Fe2Co7Mn (P3m1)

This crystal was built from Fe2Co7Ni (P3m1; itself made from Co by substitution) by replacing Ni by Mn.

We optimised the atoms and lattice with plane-wave PBE in VASP, keeping the symmetry. We then ran r2SCAN (VASP) on the result. For comparison we relaxed it with the machine-learned potential PET-OMat-S.

Computing times, on virtual CPUs of a shared server
Method | k-points | One run
PBE (VASP) | 14×14×2 | 1.9 min on 16 CPUs
r2SCAN (VASP) | 14×14×2 | 13 min on 12 CPUs
PET-OMat-S | n/a | under 1 s on 1 CPU
One run is the wall time to compute the 10-atom cell from scratch, at fixed geometry with those k-points, plus any analysis of its bands, orbitals and charges, which differs between methods.

The density of states is a broadened average over interpolated bands, and can be 20% or more from the value at the Fermi level itself. The formation energy's elemental references include antiferromagnetic fcc Mn. The spins were started parallel, and another order may lie lower.

The crystal is trigonal, P3m1 (No. 156), with a = 2.489 Å, c = 20.383 Å. Its sites are Fe 1b (1/3, 2/3, 0.3476), 1a (0, 0, 0.6532); Co 1a (0, 0, 0.0473), 1b (1/3, 2/3, 0.1462), 1a (0, 0, 0.2442), 1a (0, 0, 0.4515), 1b (1/3, 2/3, 0.5494), 1b (1/3, 2/3, 0.7558), 1a (0, 0, 0.8543); Mn 1b (1/3, 2/3, 0.9505).

At 0 K, PET-OMat-S finds no imaginary vibration at the zone centre. In PBE it is unstable against its elements.

Property | Method and value
Formation energy (eV/atom) | PET-OMat-S gives 0.047
Spin moment per atom (μB) | r2SCAN gives 2.10
Volume per atom (Å³) | PET-OMat-S gives 10.73
Bulk modulus (GPa) | PET-OMat-S gives 79
Density of states at E_F (states/eV per atom) | r2SCAN gives 0.77